Computed properties of BaSr3Mg2Si4O14 (Cm)

BaSr3Mg2Si4O14 was modelled from Ba2MgSi2O7 (P-421m) by replacing 75% of the Ba by Sr in an ordered pattern.

The geometry is from HSE06 (VASP, 520 eV cutoff) under symmetry constraints. Values from r2SCAN (VASP) and the machine-learned potential SevenNet-0 follow a separate relaxation.

Computing times, on virtual CPUs of a shared Intel Xeon server
Method | k-points | One run
HSE06 (VASP) | 2×2×3 | 12 min on 16 CPUs
r2SCAN (VASP) | 3×3×4 | 3.5 min on 4 CPUs
mBJ (VASP) | 3×3×4 | 10 min on 2 CPUs
LMBJ (VASP) | 3×3×4 | 12 min on 2 CPUs
DD-RSH-CAM (VASP) | 2×2×2 | 5.3 min on 16 CPUs
SevenNet-0 | n/a | under 1 s on 1 CPU
One run is the wall time to compute the 24-atom cell from scratch, at fixed geometry with those k-points, plus any analysis of its bands, orbitals and charges, which differs between methods. One run of DD-RSH-CAM (VASP) leaves out the run for its permittivity. Semilocal runs correct the energies, forces and stresses of HSE06 (VASP) for a coarse k-mesh, and a single run's time leaves them out.

The HSE06 k-mesh is coarse, which can put its gap about 0.1 eV off.

Monoclinic, Cm (No. 8), with a = 11.496 Å, b = 11.346 Å, c = 5.234 Å, β = 90.7°
O 2a (0.4961, 0, 0.851), 2a (0.0043, 0, 0.164), 2a (0.1425, 0, 0.753), 4b (0.4932, 0.1443, 0.254), 2a (0.8714, 0, 0.741), 4b (0.1102, 0.3032, 0.816), 4b (0.1967, 0.1154, 0.199), 4b (0.3821, 0.1940, 0.798), 4b (0.3118, 0.3843, 0.179)
Mg 4b (0.2499, 0.2482, 0.997)
Si 2a (0.1408, 0, 0.059), 4b (0.4953, 0.1401, 0.948), 2a (0.8689, 0, 0.047)
Sr 2a (0.3321, 0, 0.497), 4b (0.0001, 0.1654, 0.509)
Ba 2a (0.6652, 0, 0.487)

At 0 K, SevenNet-0 finds no imaginary vibration in a supercell of 48 atoms.

Method | Band gap (eV) | Formation energy (eV/atom) | Volume per atom (Å³) | Bulk modulus (GPa)
HSE06 | 6.31 | −3.138 | 14.22 | n/a
r2SCAN | 5.23 | −3.278 | 14.17 | n/a
SevenNet-0 | n/a | −3.024 | 14.63 | 82

In HSE06 the gap is indirect. The hybrid DD-RSH-CAM in the program VASP disagrees on the band gap, giving 8.58 eV.